Crystal record: RbIF6 (R-3m)

RbIF6 was modelled from CsIF6 (R-3m) by replacing Cs by Rb.

r2SCAN: meta-GGA DFT (VASP), gave the structure
HSE06: hybrid DFT (VASP), at the r2SCAN geometry
PBEsol: plane-wave DFT (VASP), relaxed for itself

Computing times, on virtual CPUs of a shared Intel Xeon server
Method | k-points | One run
r2SCAN (VASP) | 5×5×5 | 6 min on 1 CPU
PBEsol (VASP) | 5×5×5 | 1.7 min on 1 CPU
HSEsol (VASP) | 3×3×3 | 60 s on 8 CPUs
HSE06 (VASP) | 3×3×3 | 76 s on 8 CPUs
HSE06+BSE (VASP) | 6×6×6 | 16 min on 16 CPUs
One run is the wall time to compute the 8-atom cell from scratch, at fixed geometry with those k-points, plus any analysis of its bands, orbitals and charges, which differs between methods. Semilocal runs correct the energies, forces and stresses of HSE06 (VASP) for a coarse k-mesh, and a single run's time leaves them out. The time of a method with +BSE in its name includes its semilocal bands and screening, but not the run whose gap it borrows.

A machine-learned potential finds that this structure, once disturbed, distorts and gains at least 31 meV per atom. Spin-orbit coupling is left out of the properties listed below, though the crystal holds I. The formation energy's elemental references include the I2 molecule. Optical values are for the mean permittivity over polarisations, from direct transitions, broadened by 0.1 eV or more, and lack excitons, local fields and phonons. They have a k-mesh of their own (10×10×10), which can leave them a few per cent off. For HSE06 they come from the transitions of r2SCAN, all moved by the difference between the direct gaps, which can jump by a few tenths of an eV where that gap changes its k-point or its bands. The onset of absorption is not the band gap. In tests on known crystals, it was typically 23% too low in PBEsol and 8% too low in r2SCAN, but 9% too high with the hybrid HSE06. In tests on transparent crystals, the index at 589 nm was typically 11% too high in PBEsol and 6% too high in r2SCAN, and 3 or 4% off with the hybrid HSE06. The HSE06 k-mesh is coarse, which can put its gap about 0.05 eV off.

Property | r2SCAN | HSE06 | PBEsol
Band gap (eV) | 4.22 | 5.11 | 3.89
Formation energy (eV/atom) | −2.044 | n/a | −2.007
Volume per atom (Å³) | 18.31 | n/a | 19.01
Onset of strong absorption (10 per μm), in eV | 4.23 | 5.11 | 3.89
Reflectance at 589 nm (%) | 6.7 | 5.7 | 7.6
Refractive index at 589 nm | 1.70 | 1.63 | 1.76

In r2SCAN the gap is indirect; the valence edge is mainly F p and I s; the conduction edge is mainly I p and F p. LDA in the program GPAW disagrees on the volume per atom, giving 16.34 Å³. SCAN in the program GPAW has no result, as its relaxation didn't settle in 14 steps. Excitons were added by the Bethe-Salpeter equation (HSE06+BSE, in VASP), on PBEsol bands moved rigidly to the gap of HSE06. In tests, such excitons' binding energies lay up to 35% above those of published calculations. The ions are held still. In a polar crystal their screening weakens the real binding, at times severalfold if it is well under 1 eV. The equation's k-mesh and limited bands can put its refractive index 5% off, or 10% near the absorption edge. HSE06's gap is often 1 to 3 eV too narrow in a wide-gap crystal, and about 1 eV in a thin film, which puts the excitons too low by as much, and an index up to 15% too high. In HSE06+BSE, the lowest direct exciton's binding energy is 2.37 eV, the lowest bright exciton's energy is 2.82 eV, the onset of strong absorption is 2.72 eV and the mean refractive index at 589 nm is 1.73. The binding energy counts from the smallest direct gap, and that exciton is bright.

At 0 K, the machine-learned potential PET-MAD-S 1.6 finds it unstable, with imaginary vibration at the zone centre (down to 63i cm⁻¹).

The crystal is trigonal (R-3m). Its primitive cell in fractional coordinates:
a, b, c = 6.214, 6.214, 6.214 Å; α, β, γ = 54.15°, 54.15°, 54.15°
F 0.59 0.098 0.59
F 0.41 0.902 0.41
F 0.59 0.59 0.098
F 0.41 0.41 0.902
F 0.098 0.59 0.59
F 0.902 0.41 0.41
I 0.5 0.5 0.5
Rb 0 0 0

I has 6 F at 1.99 Å.